Computed properties of Co2RhNi2Al5 (P4mm)

This crystal was modelled from Co2PtNi2Al5 (P4mm; itself made from NiAl by substitution) by rearranging the Co and Ni atoms into a pattern of space group P4mm, then replacing Pt by Rh. Under PBEsol, the cell relaxed in another spin state than its last run found. The relaxed state has a net moment of 0.4 μB per cell, against 0.2, and lies 0.003 eV per cell higher.

How was it computed?
The geometry is from PBEsol (VASP, 450 eV cutoff) under symmetry constraints. Values from the machine-learned potential SevenNet-l3i5 follow a separate relaxation.

Computing times, on virtual CPUs of a shared Intel Xeon server
Method | k-points | One run
PBEsol (VASP) | 11×11×2 | not given
r2SCAN (GPAW) | 11×11×2 | 11 min on 8 CPUs
mBEEF (VASP) | 11×11×2 | not given
SevenNet-l3i5 | n/a | 1 s on 1 CPU
One run is the wall time to compute the 10-atom cell from scratch, at fixed geometry with those k-points, plus any analysis of its bands, orbitals and charges, which differs between methods.

Bulk Co2RhNi2Al5 was computed with parallel spins. At its relaxed geometry under PBEsol, one antiparallel start ends within 15 meV per magnetic atom, so the true order is left open.

Where are the atoms?
data_Co2RhNi2Al5
_symmetry_space_group_name_H-M 'P4mm'
_symmetry_Int_Tables_number 99
_cell_length_a 2.885
_cell_length_b 2.885
_cell_length_c 14.247
_cell_angle_alpha 90
_cell_angle_beta 90
_cell_angle_gamma 90
loop_
_atom_site_label
_atom_site_fract_x
_atom_site_fract_y
_atom_site_fract_z
Al1 0.5 0.5 0.1004
Al2 0.5 0.5 0.2988
Al3 0.5 0.5 0.4925
Al4 0.5 0.5 0.6908
Al5 0.5 0.5 0.9067
Co1 0 0 0.3953
Ni1 0 0 0.5927
Co2 0 0 0.0038
Ni2 0 0 0.1989
Rh1 0 0 0.7983

What does the calculation predict?
Method | Formation energy (eV/atom) | Spin moment per atom (μB) | Volume per atom (Å³) | Bulk modulus (GPa)
PBEsol | −0.725 | 0.02 | 11.86 | n/a
SevenNet-l3i5 | −0.737 | n/a | 12.31 | 175

It has no band gap in PBEsol, and the states at the Fermi level are mainly Co d and Ni d. In Quantum ESPRESSO, PBEsol gives a spin moment per atom of 0.08 μB. With 15×15×3 k-points in place of 11×11×2, PBEsol converged to another spin state. The hybrid HSE06 in the program VASP has no result, as it failed a test of convergence.

What is known of its stability?
At 0 K, SevenNet-l3i5 finds no imaginary vibration in a supercell of 40 atoms.